Relaxed structures: In2Al2NAs3

Shear strain was applied to In2Al2NAs3 between [100] and [001]. The strain is the decrease of the right angle between them, in hundredths of a radian. Indices refer to the conventional cell of the ordered crystal (Amm2). Only the atoms relaxed in the strained cells.

In2Al2NAs3 (Amm2), relaxed in r2SCAN (VASP):
{"group": "Amm2", "cell": {"a": 4.012, "b": 7.856, "c": 11.047}, "sites": [["Al", "4e", 0.5, 0.2067, 0.6094], ["As", "2b", 0.5, 0, 0.0226], ["As", "4d", 0, 0.2471, 0.7337], ["In", "2a", 0, 0, 0.3951], ["In", "2a", 0, 0, 0.8815], ["N", "2b", 0.5, 0, 0.5147]]}

In2Al2NAs3 (Amm2), relaxed in PBEsol (VASP):
{"group": "Amm2", "cell": {"a": 4.003, "b": 7.893, "c": 10.938}, "sites": [["Al", "4e", 0.5, 0.2038, 0.608], ["As", "2b", 0.5, 0, 0.0274], ["As", "4d", 0, 0.2464, 0.7338], ["In", "2a", 0, 0, 0.3946], ["In", "2a", 0, 0, 0.8834], ["N", "2b", 0.5, 0, 0.5111]]}

In2Al2NAs3 (Amm2), relaxed in r2SCAN-L (VASP):
{"group": "Amm2", "cell": {"a": 4.019, "b": 7.855, "c": 11.1}, "sites": [["Al", "4e", 0.5, 0.2065, 0.6096], ["As", "2b", 0.5, 0, 0.0227], ["As", "4d", 0, 0.2471, 0.7329], ["In", "2a", 0, 0, 0.3957], ["In", "2a", 0, 0, 0.8814], ["N", "2b", 0.5, 0, 0.5151]]}

In2Al2NAs3 (Amm2), +2.25% shear strain between [100] and [001], relaxed in r2SCAN (VASP):
{"group": "Cm", "cell": {"a": 11.048, "b": 7.856, "c": 4.013, "beta": 91.29}, "sites": [["Al", "4b", 0.3906, 0.2067, 0.4996], ["As", "2a", 0.4773, 0.5, 0.4993], ["As", "4b", 0.2663, 0.247, 0.9947], ["In", "2a", 0.105, 0.5, 0.0009], ["In", "2a", 0.1186, 0, 0.0081], ["N", "2a", 0.4853, 0, 0.5031]]}

In2Al2NAs3 (Amm2), +2.25% shear strain between [100] and [001], relaxed in PBEsol (VASP):
{"group": "Cm", "cell": {"a": 10.939, "b": 7.893, "c": 4.004, "beta": 91.29}, "sites": [["Al", "4b", 0.392, 0.2038, 0.5002], ["As", "2a", 0.4726, 0.5, 0.4965], ["As", "4b", 0.2662, 0.2464, 0.9949], ["In", "2a", 0.1054, 0.5, 0.004], ["In", "2a", 0.1167, 0, 0.0059], ["N", "2a", 0.4889, 0, 0.5034]]}

In2Al2NAs3 (Amm2), +2.25% shear strain between [100] and [001], relaxed in r2SCAN-L (VASP):
{"group": "Cm", "cell": {"a": 11.1, "b": 7.855, "c": 4.02, "beta": 91.29}, "sites": [["Al", "4b", 0.3904, 0.2066, 0.5003], ["As", "2a", 0.4774, 0.5, 0.4982], ["As", "4b", 0.267, 0.2472, 0.9951], ["In", "2a", 0.1043, 0.5, 0.0005], ["In", "2a", 0.1188, 0, 0.0068], ["N", "2a", 0.4848, 0, 0.5037]]}

In2Al2NAs3 (Amm2), +4.5% shear strain between [100] and [001], relaxed in r2SCAN (VASP):
{"group": "Cm", "cell": {"a": 11.05, "b": 7.856, "c": 4.013, "beta": 92.58}, "sites": [["Al", "4b", 0.3907, 0.2066, 0.4991], ["As", "2a", 0.4773, 0.5, 0.4993], ["As", "4b", 0.2661, 0.2468, 0.9892], ["In", "2a", 0.1055, 0.5, 0.001], ["In", "2a", 0.1186, 0, 0.0167], ["N", "2a", 0.4851, 0, 0.5062]]}

In2Al2NAs3 (Amm2), +4.5% shear strain between [100] and [001], relaxed in PBEsol (VASP):
{"group": "Cm", "cell": {"a": 10.941, "b": 7.893, "c": 4.004, "beta": 92.58}, "sites": [["Al", "4b", 0.392, 0.2037, 0.5001], ["As", "2a", 0.4727, 0.5, 0.4937], ["As", "4b", 0.266, 0.2465, 0.9896], ["In", "2a", 0.1055, 0.5, 0.008], ["In", "2a", 0.1169, 0, 0.0123], ["N", "2a", 0.4888, 0, 0.5065]]}

In2Al2NAs3 (Amm2), +4.5% shear strain between [100] and [001], relaxed in r2SCAN-L (VASP):
{"group": "Cm", "cell": {"a": 11.102, "b": 7.855, "c": 4.02, "beta": 92.58}, "sites": [["Al", "4b", 0.3904, 0.2065, 0.4992], ["As", "2a", 0.4774, 0.5, 0.4999], ["As", "4b", 0.2669, 0.247, 0.989], ["In", "2a", 0.1047, 0.5, 0.0002], ["In", "2a", 0.1189, 0, 0.0176], ["N", "2a", 0.4846, 0, 0.5058]]}

In2Al2NAs3 (Amm2), +6.75% shear strain between [100] and [001], relaxed in r2SCAN (VASP):
{"group": "Cm", "cell": {"a": 11.054, "b": 7.856, "c": 4.015, "beta": 93.87}, "sites": [["Al", "4b", 0.3907, 0.2064, 0.4986], ["As", "2a", 0.477, 0.5, 0.4997], ["As", "4b", 0.2658, 0.2464, 0.9838], ["In", "2a", 0.1063, 0.5, 0.001], ["In", "2a", 0.1187, 0, 0.0255], ["N", "2a", 0.4848, 0, 0.5092]]}

In2Al2NAs3 (Amm2), +6.75% shear strain between [100] and [001], relaxed in PBEsol (VASP):
{"group": "Cm", "cell": {"a": 10.944, "b": 7.893, "c": 4.006, "beta": 93.87}, "sites": [["Al", "4b", 0.3921, 0.2037, 0.4994], ["As", "2a", 0.4727, 0.5, 0.4932], ["As", "4b", 0.2657, 0.2464, 0.9838], ["In", "2a", 0.1058, 0.5, 0.0109], ["In", "2a", 0.1173, 0, 0.0208], ["N", "2a", 0.4886, 0, 0.5087]]}

In2Al2NAs3 (Amm2), +6.75% shear strain between [100] and [001], relaxed in r2SCAN-L (VASP):
{"group": "Cm", "cell": {"a": 11.106, "b": 7.855, "c": 4.022, "beta": 93.87}, "sites": [["Al", "4b", 0.3905, 0.2063, 0.4989], ["As", "2a", 0.4772, 0.5, 0.4991], ["As", "4b", 0.2666, 0.2466, 0.9837], ["In", "2a", 0.1054, 0.5, 0.0014], ["In", "2a", 0.119, 0, 0.025], ["N", "2a", 0.4843, 0, 0.5093]]}
